Relaxed structures: HfTi2VO8

Films of HfTi2VO8 were cut with (001) or (010) faces. Each has the bulk's composition, and bare surfaces. Indices refer to the conventional cell of the ordered crystal (Immm). The in-plane lattice was held at the bulk's, and all atoms relaxed.

HfTi2VO8 (Immm), spin-polarized, relaxed in PBEsol:
{"group": "Immm", "cell": {"a": 5.974, "b": 6.534, "c": 6.57}, "sites": [["Hf", "2c", 0, 0, 0.5], ["O", "4i", 0, 0, 0.1895], ["O", "4j", 0, 0.5, 0.3044], ["O", "8n", 0.2304, 0.3012, 0], ["Ti", "4e", 0.2496, 0, 0], ["V", "2d", 0, 0.5, 0]]}

The (001) surface of HfTi2VO8 (Immm), 9.9 Å film, spin-polarized, relaxed in r2SCAN:
36
Lattice="5.9989 0 0 0 6.5496 0 0 0 22.1406" pbc="T T F"
O 2.999 3.275 6.487
O 0 3.275 6.645
O 1.605 1.244 7.596
O 4.394 1.244 7.596
Ti 1.568 3.275 7.608
Ti 4.431 3.275 7.608
O 1.605 5.306 7.596
O 4.394 5.306 7.596
Hf 0 0 7.839
V 2.999 0 8.012
O 2.999 3.275 9.007
O 0 3.275 9.23
O 0 0 9.794
O 2.999 0 9.763
Ti 1.457 0 11.07
Ti 4.541 0 11.07
O 1.459 1.885 11.07
O 4.54 1.885 11.07
V 0 3.275 11.07
Hf 2.999 3.275 11.07
O 1.459 4.664 11.07
O 4.54 4.664 11.07
O 0 0 12.346
O 2.999 0 12.378
O 0 3.275 12.911
O 2.999 3.275 13.133
V 2.999 0 14.129
Hf 0 0 14.302
O 1.605 1.244 14.545
O 4.394 1.244 14.545
Ti 1.568 3.275 14.533
Ti 4.431 3.275 14.533
O 1.605 5.306 14.545
O 4.394 5.306 14.545
O 0 3.275 15.496
O 2.999 3.275 15.653

The (001) surface of HfTi2VO8 (Immm), 9.9 Å film, spin-polarized, relaxed in PBEsol:
36
Lattice="5.9742 0 0 0 6.5336 0 0 0 22.1406" pbc="T T F"
O 2.987 3.267 6.505
O 0 3.267 6.649
O 1.615 1.239 7.595
O 4.359 1.239 7.595
Ti 1.557 3.267 7.626
Ti 4.418 3.267 7.626
O 1.615 5.294 7.595
O 4.359 5.294 7.595
Hf 0 0 7.846
V 2.987 0 7.988
O 2.987 3.267 9.014
O 0 3.267 9.223
O 2.987 0 9.744
O 0 0 9.771
Ti 1.465 0 11.07
Ti 4.509 0 11.07
O 1.424 1.902 11.07
O 4.551 1.902 11.07
V 0 3.267 11.07
Hf 2.987 3.267 11.07
O 1.424 4.632 11.07
O 4.551 4.632 11.07
O 0 0 12.369
O 2.987 0 12.397
O 0 3.267 12.918
O 2.987 3.267 13.126
V 2.987 0 14.152
Hf 0 0 14.295
O 1.615 1.239 14.546
O 4.359 1.239 14.546
Ti 1.557 3.267 14.515
Ti 4.418 3.267 14.515
O 1.615 5.294 14.546
O 4.359 5.294 14.546
O 0 3.267 15.491
O 2.987 3.267 15.636

The (010) surface of HfTi2VO8 (Immm), 9.8 Å film, spin-polarized, relaxed in r2SCAN:
36
Lattice="6.5954 0 0 0 5.9989 0 0 0 22.1316" pbc="T T F"
O 0 1.357 6.535
O 0 4.642 6.535
V 0 0 7.55
O 2.063 0 7.626
O 4.533 0 7.626
O 2.088 2.999 7.55
O 4.508 2.999 7.55
Hf 0 2.999 7.797
Ti 3.298 1.49 7.893
Ti 3.298 4.509 7.893
O 0 1.432 9.107
O 0 4.567 9.107
O 3.298 1.555 9.691
O 3.298 4.444 9.691
O 1.274 0 11.066
Hf 3.298 0 11.066
O 5.322 0 11.066
Ti 0 1.5 11.066
O 1.308 2.999 11.066
V 3.298 2.999 11.066
O 5.287 2.999 11.066
Ti 0 4.499 11.066
O 3.298 1.555 12.441
O 3.298 4.444 12.441
O 0 1.432 13.025
O 0 4.567 13.025
Ti 3.298 1.49 14.238
Ti 3.298 4.509 14.238
Hf 0 2.999 14.335
O 2.063 0 14.506
O 4.533 0 14.506
V 0 0 14.582
O 2.088 2.999 14.581
O 4.508 2.999 14.581
O 0 1.357 15.597
O 0 4.642 15.597

The (010) surface of HfTi2VO8 (Immm), 9.8 Å film, spin-polarized, relaxed in PBEsol:
36
Lattice="6.5701 0 0 0 5.9742 0 0 0 22.1316" pbc="T T F"
O 0 1.346 6.538
O 0 4.628 6.538
O 2.074 2.987 7.545
O 4.496 2.987 7.545
V 0 0 7.561
O 2.044 0 7.636
O 4.526 0 7.636
Hf 0 2.987 7.815
Ti 3.285 1.486 7.899
Ti 3.285 4.488 7.899
O 0 1.408 9.1
O 0 4.567 9.1
O 3.285 1.567 9.696
O 3.285 4.407 9.696
O 1.267 0 11.066
Hf 3.285 0 11.066
O 5.303 0 11.066
Ti 0 1.498 11.066
O 1.295 2.987 11.066
V 3.285 2.987 11.066
O 5.275 2.987 11.066
Ti 0 4.476 11.066
O 3.285 1.567 12.435
O 3.285 4.407 12.435
O 0 1.408 13.031
O 0 4.567 13.031
Ti 3.285 1.486 14.232
Ti 3.285 4.488 14.232
Hf 0 2.987 14.317
O 2.044 0 14.495
O 4.526 0 14.495
V 0 0 14.57
O 2.074 2.987 14.587
O 4.496 2.987 14.587
O 0 1.346 15.594
O 0 4.628 15.594
